Relaxed structures: Hf3Ti4C7

The amount of Ta in Hf3Ti4C7 was varied, by putting it in place of one Hf atom (site 2 of 2) in cells of 42 and 28 atoms. In each cell the atoms and the lattice relaxed.

Hf3Ti4C7 (R-3m), relaxed in PBEsol:
{"group": "R-3m", "cell": {"a": 3.144, "c": 53.547}, "sites": [["C", "3b", 0, 0, 0.5], ["C", "6c", 0, 0, 0.0758], ["C", "6c", 0, 0, 0.212], ["C", "6c", 0, 0, 0.3586], ["Hf", "3a", 0, 0, 0], ["Hf", "6c", 0, 0, 0.2827], ["Ti", "6c", 0, 0, 0.144], ["Ti", "6c", 0, 0, 0.432]]}

Ta substituting for Hf (site 2 of 2) in Hf3Ti4C7 (R-3m), 11.1% Ta, relaxed in r2SCAN:
{"group": "C2/m", "cell": {"a": 5.477, "b": 9.484, "c": 18.036, "beta": 95.82}, "sites": [["C", "2d", 0, 0.5, 0.5], ["C", "4h", 0, 0.1667, 0.5], ["C", "4i", 0.0752, 0, 0.2256], ["C", "4i", 0.1476, 0.5, 0.9262], ["C", "4i", 0.2123, 0, 0.6371], ["C", "8j", 0.0753, 0.3333, 0.2257], ["C", "8j", 0.1393, 0.1639, 0.9262], ["C", "8j", 0.2123, 0.3333, 0.6371], ["Hf", "4g", 0, 0.3333, 0], ["Hf", "4i", 0.2168, 0.5, 0.1515], ["Hf", "8j", 0.2174, 0.1669, 0.1515], ["Ta", "2a", 0, 0, 0], ["Ti", "4i", 0.0685, 0.5, 0.7044], ["Ti", "4i", 0.144, 0, 0.4319], ["Ti", "8j", 0.0679, 0.1665, 0.7044], ["Ti", "8j", 0.144, 0.3333, 0.4319]]}

Ta substituting for Hf (site 2 of 2) in Hf3Ti4C7 (R-3m), 11.1% Ta, relaxed in PBEsol:
{"group": "C2/m", "cell": {"a": 5.437, "b": 9.414, "c": 17.895, "beta": 95.82}, "sites": [["C", "2d", 0, 0.5, 0.5], ["C", "4h", 0, 0.1667, 0.5], ["C", "4i", 0.0755, 0, 0.2265], ["C", "4i", 0.1471, 0.5, 0.9259], ["C", "4i", 0.2122, 0, 0.6366], ["C", "8j", 0.0756, 0.3333, 0.2266], ["C", "8j", 0.1394, 0.1641, 0.9259], ["C", "8j", 0.2122, 0.3333, 0.6366], ["Hf", "4g", 0, 0.3333, 0], ["Hf", "4i", 0.2168, 0.5, 0.1518], ["Hf", "8j", 0.2176, 0.1669, 0.1518], ["Ta", "2a", 0, 0, 0], ["Ti", "4i", 0.0683, 0.5, 0.7041], ["Ti", "4i", 0.144, 0, 0.432], ["Ti", "8j", 0.0677, 0.1665, 0.7041], ["Ti", "8j", 0.144, 0.3333, 0.432]]}

Ta substituting for Hf (site 2 of 2) in Hf3Ti4C7 (R-3m), 16.7% Ta, relaxed in r2SCAN:
{"group": "R-3m", "cell": {"a": 3.157, "c": 107.685}, "sites": [["C", "6c", 0, 0, 0.0372], ["C", "6c", 0, 0, 0.1058], ["C", "6c", 0, 0, 0.1793], ["C", "6c", 0, 0, 0.2503], ["C", "6c", 0, 0, 0.3215], ["C", "6c", 0, 0, 0.3935], ["C", "6c", 0, 0, 0.4621], ["Hf", "3b", 0, 0, 0.5], ["Hf", "6c", 0, 0, 0.1413], ["Hf", "6c", 0, 0, 0.3582], ["Ta", "3a", 0, 0, 0], ["Ti", "6c", 0, 0, 0.0716], ["Ti", "6c", 0, 0, 0.2161], ["Ti", "6c", 0, 0, 0.2845], ["Ti", "6c", 0, 0, 0.4277]]}

Ta substituting for Hf (site 2 of 2) in Hf3Ti4C7 (R-3m), 16.7% Ta, relaxed in PBEsol:
{"group": "R-3m", "cell": {"a": 3.134, "c": 106.806}, "sites": [["C", "6c", 0, 0, 0.0374], ["C", "6c", 0, 0, 0.1058], ["C", "6c", 0, 0, 0.1794], ["C", "6c", 0, 0, 0.2503], ["C", "6c", 0, 0, 0.3215], ["C", "6c", 0, 0, 0.3935], ["C", "6c", 0, 0, 0.4619], ["Hf", "3b", 0, 0, 0.5], ["Hf", "6c", 0, 0, 0.1412], ["Hf", "6c", 0, 0, 0.3583], ["Ta", "3a", 0, 0, 0], ["Ti", "6c", 0, 0, 0.0716], ["Ti", "6c", 0, 0, 0.2162], ["Ti", "6c", 0, 0, 0.2844], ["Ti", "6c", 0, 0, 0.4277]]}
